Relaxed structures: Zn2SnGeO6

Biaxial strain was applied to Zn2SnGeO6 in the (0001) plane. Positive strain is tensile. The atoms and the rest of the lattice relaxed, so that the only stress is the imposed one.

Zn2SnGeO6 (R3), -1.5% biaxial strain in the (0001) plane, relaxed in PBE:
{"group": "R3", "cell": {"a": 5.137, "c": 13.936}, "sites": [["Ge", "3a", 0, 0, 0.4989], ["O", "9b", 0.0374, 0.3354, 0.5687], ["O", "9b", 0.0497, 0.6818, 0.0748], ["Sn", "3a", 0, 0, 0.002], ["Zn", "3a", 0, 0, 0.2802], ["Zn", "3a", 0, 0, 0.7857]]}

Zn2SnGeO6 (R3), -0.75% biaxial strain in the (0001) plane, relaxed in PBE:
{"group": "R3", "cell": {"a": 5.176, "c": 13.847}, "sites": [["Ge", "3a", 0, 0, 0.4993], ["O", "9b", 0.0373, 0.3352, 0.569], ["O", "9b", 0.05, 0.682, 0.0749], ["Sn", "3a", 0, 0, 0.0023], ["Zn", "3a", 0, 0, 0.2797], ["Zn", "3a", 0, 0, 0.7844]]}

Zn2SnGeO6 (R3), +0.75% biaxial strain in the (0001) plane, relaxed in PBE:
{"group": "R3", "cell": {"a": 5.254, "c": 13.675}, "sites": [["Ge", "3a", 0, 0, 0.5001], ["O", "9b", 0.0368, 0.3346, 0.5695], ["O", "9b", 0.0504, 0.6822, 0.0749], ["Sn", "3a", 0, 0, 0.0028], ["Zn", "3a", 0, 0, 0.279], ["Zn", "3a", 0, 0, 0.782]]}

Zn2SnGeO6 (R3), +1.5% biaxial strain in the (0001) plane, relaxed in PBE:
{"group": "R3", "cell": {"a": 5.293, "c": 13.592}, "sites": [["Ge", "3a", 0, 0, 0.5005], ["O", "9b", 0.0366, 0.3343, 0.5697], ["O", "9b", 0.0506, 0.6824, 0.075], ["Sn", "3a", 0, 0, 0.003], ["Zn", "3a", 0, 0, 0.2788], ["Zn", "3a", 0, 0, 0.7808]]}

Zn2SnGeO6 (R3), +1.5% biaxial strain in the (0001) plane, other dimensions held, relaxed in PBE:
{"group": "R3", "cell": {"a": 5.293, "c": 13.76}, "sites": [["Ge", "3a", 0, 0, 0.5002], ["O", "9b", 0.037, 0.3347, 0.5694], ["O", "9b", 0.0505, 0.6825, 0.0749], ["Sn", "3a", 0, 0, 0.0028], ["Zn", "3a", 0, 0, 0.2794], ["Zn", "3a", 0, 0, 0.7821]]}
